Relaxed structures: KNa2MgH5

In KNa2MgH5, every Mg atom was replaced by Ca, Zn or Cd. Each began in the structure of KNa2MgH5, and the atoms and the lattice relaxed within its symmetry.

KNa2MgH5 (Immm), relaxed in PBEsol (our DFT code):
{"group": "Immm", "cell": {"a": 3.814, "b": 5.844, "c": 11.151}, "sites": [["H", "2d", 0, 0.5, 0], ["H", "8l", 0, 0.2339, 0.3693], ["K", "2a", 0, 0, 0], ["Mg", "2c", 0, 0, 0.5], ["Na", "4j", 0, 0.5, 0.2164]]}

KNa2MgH5 (Immm), relaxed in AM05 (VASP):
{"group": "Immm", "cell": {"a": 3.847, "b": 5.899, "c": 11.237}, "sites": [["H", "2d", 0, 0.5, 0], ["H", "8l", 0, 0.2327, 0.3695], ["K", "2a", 0, 0, 0], ["Mg", "2c", 0, 0, 0.5], ["Na", "4j", 0, 0.5, 0.2158]]}

KNa2MgH5 (Immm), relaxed in r2SCAN+D4 (our DFT code):
{"group": "Immm", "cell": {"a": 3.806, "b": 5.854, "c": 11.099}, "sites": [["H", "2d", 0, 0.5, 0], ["H", "8l", 0, 0.2321, 0.3688], ["K", "2a", 0, 0, 0], ["Mg", "2c", 0, 0, 0.5], ["Na", "4j", 0, 0.5, 0.2163]]}

KNa2CaH5 (Immm), unstable to distortion according to a learned potential, relaxed in PBEsol (our DFT code):
{"group": "Immm", "cell": {"a": 4.215, "b": 6.144, "c": 11.719}, "sites": [["Ca", "2c", 0, 0, 0.5], ["H", "2d", 0, 0.5, 0], ["H", "8l", 0, 0.245, 0.3607], ["K", "2a", 0, 0, 0], ["Na", "4j", 0, 0.5, 0.2251]]}

KNa2CaH5 (Immm), unstable to distortion according to a learned potential, relaxed in AM05 (VASP):
{"group": "Immm", "cell": {"a": 4.256, "b": 6.213, "c": 11.828}, "sites": [["Ca", "2c", 0, 0, 0.5], ["H", "2d", 0, 0.5, 0], ["H", "8l", 0, 0.2442, 0.3609], ["K", "2a", 0, 0, 0], ["Na", "4j", 0, 0.5, 0.2256]]}

KNa2CaH5 (Immm), unstable to distortion according to a learned potential, relaxed in r2SCAN+D4 (our DFT code):
{"group": "Immm", "cell": {"a": 4.228, "b": 6.17, "c": 11.712}, "sites": [["Ca", "2c", 0, 0, 0.5], ["H", "2d", 0, 0.5, 0], ["H", "8l", 0, 0.2448, 0.36], ["K", "2a", 0, 0, 0], ["Na", "4j", 0, 0.5, 0.2246]]}

KNa2ZnH5 (Immm), relaxed in PBEsol (our DFT code):
{"group": "Immm", "cell": {"a": 3.625, "b": 5.746, "c": 10.996}, "sites": [["H", "2d", 0, 0.5, 0], ["H", "8l", 0, 0.2265, 0.376], ["K", "2a", 0, 0, 0], ["Na", "4j", 0, 0.5, 0.2117], ["Zn", "2c", 0, 0, 0.5]]}

KNa2ZnH5 (Immm), relaxed in AM05 (VASP):
{"group": "Immm", "cell": {"a": 3.657, "b": 5.798, "c": 11.073}, "sites": [["H", "2d", 0, 0.5, 0], ["H", "8l", 0, 0.2253, 0.3762], ["K", "2a", 0, 0, 0], ["Na", "4j", 0, 0.5, 0.2109], ["Zn", "2c", 0, 0, 0.5]]}

KNa2ZnH5 (Immm), relaxed in r2SCAN+D4 (our DFT code):
{"group": "Immm", "cell": {"a": 3.635, "b": 5.753, "c": 10.926}, "sites": [["H", "2d", 0, 0.5, 0], ["H", "8l", 0, 0.226, 0.3744], ["K", "2a", 0, 0, 0], ["Na", "4j", 0, 0.5, 0.2116], ["Zn", "2c", 0, 0, 0.5]]}

KNa2CdH5 (Immm), relaxed in PBEsol (our DFT code):
{"group": "Immm", "cell": {"a": 3.861, "b": 5.922, "c": 11.346}, "sites": [["Cd", "2c", 0, 0, 0.5], ["H", "2d", 0, 0.5, 0], ["H", "8l", 0, 0.2383, 0.3684], ["K", "2a", 0, 0, 0], ["Na", "4j", 0, 0.5, 0.2149]]}

KNa2CdH5 (Immm), relaxed in AM05 (VASP):
{"group": "Immm", "cell": {"a": 3.897, "b": 5.98, "c": 11.428}, "sites": [["Cd", "2c", 0, 0, 0.5], ["H", "2d", 0, 0.5, 0], ["H", "8l", 0, 0.2371, 0.3685], ["K", "2a", 0, 0, 0], ["Na", "4j", 0, 0.5, 0.2144]]}

KNa2CdH5 (Immm), relaxed in r2SCAN+D4 (our DFT code):
{"group": "Immm", "cell": {"a": 3.877, "b": 5.938, "c": 11.321}, "sites": [["Cd", "2c", 0, 0, 0.5], ["H", "2d", 0, 0.5, 0], ["H", "8l", 0, 0.2381, 0.3667], ["K", "2a", 0, 0, 0], ["Na", "4j", 0, 0.5, 0.2147]]}

KNa2CdH5 (Immm), held on the lattice of KNa2MgH5, relaxed in r2SCAN (our DFT code):
{"group": "Immm", "cell": {"a": 3.821, "b": 5.876, "c": 11.143}, "sites": [["Cd", "2c", 0, 0, 0.5], ["H", "2d", 0, 0.5, 0], ["H", "8l", 0, 0.2394, 0.3659], ["K", "2a", 0, 0, 0], ["Na", "4j", 0, 0.5, 0.2154]]}

KNa2CdH5 (Immm), held on the lattice of KNa2MgH5, relaxed in PBEsol (our DFT code):
{"group": "Immm", "cell": {"a": 3.814, "b": 5.844, "c": 11.151}, "sites": [["Cd", "2c", 0, 0, 0.5], ["H", "2d", 0, 0.5, 0], ["H", "8l", 0, 0.2399, 0.3674], ["K", "2a", 0, 0, 0], ["Na", "4j", 0, 0.5, 0.2155]]}

KNa2CdH5 (Immm), held on the lattice of KNa2MgH5, relaxed in AM05 (VASP):
{"group": "Immm", "cell": {"a": 3.847, "b": 5.899, "c": 11.237}, "sites": [["Cd", "2c", 0, 0, 0.5], ["H", "2d", 0, 0.5, 0], ["H", "8l", 0, 0.2388, 0.3675], ["K", "2a", 0, 0, 0], ["Na", "4j", 0, 0.5, 0.2151]]}

KNa2CdH5 (Immm), held on the lattice of KNa2MgH5, relaxed in r2SCAN+D4 (our DFT code):
{"group": "Immm", "cell": {"a": 3.806, "b": 5.854, "c": 11.099}, "sites": [["Cd", "2c", 0, 0, 0.5], ["H", "2d", 0, 0.5, 0], ["H", "8l", 0, 0.2397, 0.3655], ["K", "2a", 0, 0, 0], ["Na", "4j", 0, 0.5, 0.2156]]}
